Relaxed structures: Ag2HgSnSTe3

In Ag2HgSnSTe3, one Hg atom in 4 was replaced by Ga or In. All runs used one cell of 32 atoms, in which the atoms and the lattice relaxed.

Ga substituting for Hg in Ag2HgSnSTe3 (Cm), 1 in 4, relaxed in r2SCAN:
32
Lattice="0 9.0144 0 -8.6974 -4.5072 6.3592 8.7987 -4.5072 6.2967" pbc="T T T"
Te 0.163 4.507 1.245
S 0.178 0 1.625
Sn 2.416 4.507 2.947
Sn -2 0 2.999
Ga 2.123 0 2.975
Hg -2.055 4.507 2.987
Te 2.215 -2.128 4.546
Te 2.215 2.128 4.546
Te -2.195 -2.231 4.668
Te -2.195 2.231 4.668
Ag 0.033 -2.465 6.304
Ag 4.381 -1.97 6.295
Ag 4.381 1.97 6.295
Ag 0.033 2.465 6.304
Ag -8.646 -2.528 6.389
Ag -4.396 -2.055 6.408
Ag -4.396 2.055 6.408
Ag -8.646 2.528 6.389
Te 4.593 -4.507 7.502
Te 0.195 0 7.608
Te -4.379 -4.507 7.756
S 0.013 -4.507 7.787
S -4.288 0 7.845
S 4.443 0 7.851
Hg 2.299 -4.507 9.198
Sn -1.942 -4.507 9.316
Hg -2.047 0 9.337
Sn 2.446 0 9.267
Te 2.287 -6.782 10.91
Te 2.287 -2.232 10.91
Te -2.072 -6.724 11.01
Te -2.072 -2.291 11.01

Ga substituting for Hg in Ag2HgSnSTe3 (Cm), 1 in 4, relaxed in PBEsol:
32
Lattice="0 8.9075 0 -8.7016 -4.4538 6.2134 8.8116 -4.4538 6.164" pbc="T T T"
Ag 0.058 1.961 0.039
Ag 0.058 6.947 0.039
Te 0.125 4.454 1.213
S 0.193 0 1.557
Sn 2.412 4.454 2.849
Sn -2.012 0 2.92
Ga 2.135 0 2.89
Hg -2.136 4.454 2.901
Te 2.214 -2.124 4.494
Te 2.214 2.124 4.494
Te -2.2 -2.227 4.606
Te -2.2 2.227 4.606
Ag 4.398 -1.968 6.129
Ag 4.398 1.968 6.129
Ag 0.028 -2.428 6.154
Ag 0.028 2.428 6.154
Ag -4.385 -2.042 6.264
Ag -4.385 2.042 6.264
Te 4.558 -4.454 7.325
Te 0.195 0 7.422
Te -4.358 -4.454 7.578
S 0.076 -4.454 7.571
S -4.261 0 7.644
S 4.462 0 7.62
Hg 2.279 -4.454 8.989
Sn -1.899 -4.454 9.105
Hg -2.06 0 9.121
Sn 2.463 0 9.07
Te 2.301 -6.68 10.721
Te 2.301 -2.227 10.721
Te -2.046 -6.666 10.814
Te -2.046 -2.241 10.814

Ga substituting for Hg in Ag2HgSnSTe3 (Cm), 1 in 4, relaxed in HSE06:
32
Lattice="0 8.9778 0 -8.6922 -4.4889 6.4093 8.806 -4.4889 6.3634" pbc="T T T"
Te 0.141 4.489 1.288
S 0.155 0 1.667
Sn -2.001 0 3.036
Ga 2.117 0 3
Hg -2.111 4.489 2.997
Sn 2.393 4.489 2.968
Te 2.234 -2.128 4.575
Te 2.234 2.128 4.575
Te -2.159 -2.226 4.693
Te -2.159 2.226 4.693
Ag 4.405 -1.975 6.346
Ag 4.405 1.975 6.346
Ag -8.628 -2.503 6.421
Ag 0.063 -2.445 6.364
Ag -4.361 -2.05 6.437
Ag -4.361 2.05 6.437
Ag 0.063 2.445 6.364
Ag -8.628 2.503 6.421
Te 4.603 -4.489 7.631
Te 0.2 0 7.716
Te -4.364 -4.489 7.847
S 0.003 -4.489 7.89
S -4.305 0 7.929
S 4.424 0 7.94
Hg 2.279 -4.489 9.295
Sn -1.948 -4.489 9.407
Hg -2.081 0 9.407
Sn 2.441 0 9.364
Te 2.315 -6.761 11.003
Te 2.315 -2.217 11.003
Te -2.052 -6.702 11.088
Te -2.052 -2.275 11.088

In substituting for Hg in Ag2HgSnSTe3 (Cm), 1 in 4, relaxed in r2SCAN:
32
Lattice="0 9.0092 0 -8.8339 -4.5046 6.3371 8.954 -4.5046 6.2982" pbc="T T T"
Te 0.142 4.505 1.262
S 0.06 0 1.529
In 2.203 0 2.918
Sn 2.442 4.505 2.883
Sn -2.057 0 2.96
Hg -2.121 4.505 3.01
Te 2.263 -2.275 4.627
Te 2.263 2.275 4.627
Te -2.202 -2.222 4.672
Te -2.202 2.222 4.672
Ag 0.01 -2.474 6.318
Ag -4.44 -2.006 6.337
Ag 4.478 -1.983 6.312
Ag -4.44 2.006 6.337
Ag 4.478 1.983 6.312
Ag 0.01 2.474 6.318
Te 4.638 -4.505 7.535
Te -4.283 -4.505 7.639
Te 0.241 0 7.6
S 0.07 -4.505 7.811
S -4.353 0 7.856
S 4.519 0 7.855
Hg 2.353 -4.505 9.213
Sn -1.923 -4.505 9.276
Hg -2.017 0 9.334
Sn 2.509 0 9.271
Te 2.338 -6.782 10.931
Te 2.338 -2.227 10.931
Te -2.12 -6.713 10.987
Te -2.12 -2.296 10.987
Ag 0.124 -6.997 12.607
Ag 0.124 -2.013 12.607

In substituting for Hg in Ag2HgSnSTe3 (Cm), 1 in 4, relaxed in PBEsol:
32
Lattice="0 8.9361 0 -8.7834 -4.4681 6.2005 8.9085 -4.4681 6.1705" pbc="T T T"
Te 0.123 4.468 1.217
S 0.061 0 1.457
Sn 2.442 4.468 2.821
Sn -2.047 0 2.907
In 2.19 0 2.861
Hg -2.158 4.468 2.903
Te -2.184 -2.231 4.6
Te 2.248 -2.249 4.578
Te -2.184 2.231 4.6
Te 2.248 2.249 4.578
Ag 0.014 -2.446 6.191
Ag -4.402 -2.008 6.202
Ag 4.463 -1.984 6.169
Ag -4.402 2.008 6.202
Ag 4.463 1.984 6.169
Ag 0.014 2.446 6.191
Te 4.599 -4.468 7.366
Te 0.224 0 7.423
Te -4.249 -4.468 7.457
S 0.106 -4.468 7.611
S -4.291 0 7.635
S 4.522 0 7.636
Hg 2.323 -4.468 9.031
Sn -1.893 -4.468 9.093
Hg -2.057 0 9.099
Sn 2.505 0 9.077
Te 2.33 -6.71 10.745
Te 2.33 -2.226 10.745
Te -2.094 -6.686 10.788
Te -2.094 -2.25 10.788
Ag 0.129 -6.93 12.358
Ag 0.129 -2.006 12.358

In substituting for Hg in Ag2HgSnSTe3 (Cm), 1 in 4, relaxed in HSE06:
32
Lattice="0 8.9939 0 -8.8085 -4.497 6.3858 8.9362 -4.497 6.3576" pbc="T T T"
Te 0.126 4.497 1.302
S 0.034 0 1.578
Sn 2.425 4.497 2.908
Sn -2.058 0 3.004
In 2.183 0 2.961
Hg -2.168 4.497 3.005
Te 2.279 -2.272 4.649
Te 2.279 2.272 4.649
Te -2.168 -2.22 4.683
Te -2.168 2.22 4.683
Ag 0.039 -2.463 6.371
Ag -4.398 -2.016 6.371
Ag 4.499 -1.997 6.362
Ag -4.398 2.016 6.371
Ag 4.499 1.997 6.362
Ag 0.039 2.463 6.371
Te -4.274 -4.497 7.733
Te 4.638 -4.497 7.656
Te 0.233 0 7.697
S 0.046 -4.497 7.906
S -4.354 0 7.92
S 4.491 0 7.931
Hg 2.318 -4.497 9.318
Sn 2.491 0 9.347
Sn -1.933 -4.497 9.372
Hg -2.065 0 9.383
Te 2.353 -6.782 11.01
Te 2.353 -2.212 11.01
Te -2.091 -6.709 11.054
Te -2.091 -2.285 11.054
Ag 0.149 -6.973 12.712
Ag 0.149 -2.021 12.712
